Monoclinic SrPtCoAs2 from first principles

The starting structure is that of SrPt2As2 (P21/c), with the Pt on one of its sites replaced by Co.

VASP relaxed the atoms and the lattice in PBE, with PBE PAW potentials (Co, As, Sr_sv, Pt), a 520 eV cutoff, Gaussian smearing of 0.1 eV and 3×6×3 k-points along the computed cell's own vectors. The spins are collinear and spin–orbit coupling is left out, so no moment has an orbital part. An atom's moment is the part within a sphere round it, so the atoms' moments needn't add up to the cell's.

Computing times, on virtual CPUs of a shared Intel Xeon server
Method | k-points | Work | Runs | Total CPU time
PBE (VASP) | 3×6×3 | 1 cell of 20 atoms, relaxed | 6 | 4.8 h
A total includes any relaxation, mostly from another method's geometry, and further runs for band edges, spin states, other properties or references, whose cells and meshes can differ.

The PBE formation energy is against the pure elements, each relaxed by the same method, and has no fitted corrections. In a test on known compounds, such values lay typically 0.05 eV per atom from measured enthalpies, and over 0.18 in one case of ten. It doesn't show whether the crystal is stable against other compounds.

Net spin moment of the 20-atom cell: PBE gives 0.09 μB
Formation energy: PBE gives −0.631 eV/atom
Volume: PBE gives 18.49 Å³ per atom

In PBE the state given has no atom with a moment of 0.1 μB or more, and no gap or one of under 0.1 eV. Its spins started with sizes of 2.5 μB on Co. The crystal was first relaxed from a start with parallel spins, and two other patterns of signs were then tried at that geometry. Both ended with much the same moments as the first. An order that wasn't tried may lie lower. The relaxation kept the symmetry of the atoms and their starting spins. Any distortions of under 0.02 Å were then averaged out.

The crystal is monoclinic (P21/c). Its 20-atom cell in fractional coordinates:
a, b, c = 9.676, 4.38, 8.726 Å; α, β, γ = 90°, 90.53°, 90°
Co 0.8924 0.2569 0.1238
Co 0.8924 0.2431 0.6238
Co 0.1076 0.7431 0.8762
Co 0.1076 0.7569 0.3762
As 0.0001 0.7427 0.6254
As 0.0001 0.7573 0.1254
As 0.3513 0.7741 0.3819
As 0.9999 0.2573 0.3746
As 0.6487 0.2259 0.6181
As 0.9999 0.2427 0.8746
As 0.3513 0.7259 0.8819
As 0.6487 0.2741 0.1181
Sr 0.2425 0.2415 0.6259
Sr 0.2425 0.2585 0.1259
Sr 0.7575 0.7415 0.8741
Sr 0.7575 0.7585 0.3741
Pt 0.5012 0.2999 0.3634
Pt 0.5012 0.2001 0.8634
Pt 0.4988 0.7001 0.6366
Pt 0.4988 0.7999 0.1366

Spin moments in μB, in the same order of atoms:
PBE: 0.02 0.02 0.02 0.02 0.00 0.00 0.00 0.00 0.00 0.00 0.00 0.00 0.00 0.00 0.00 0.00 0.00 0.00 0.00 0.00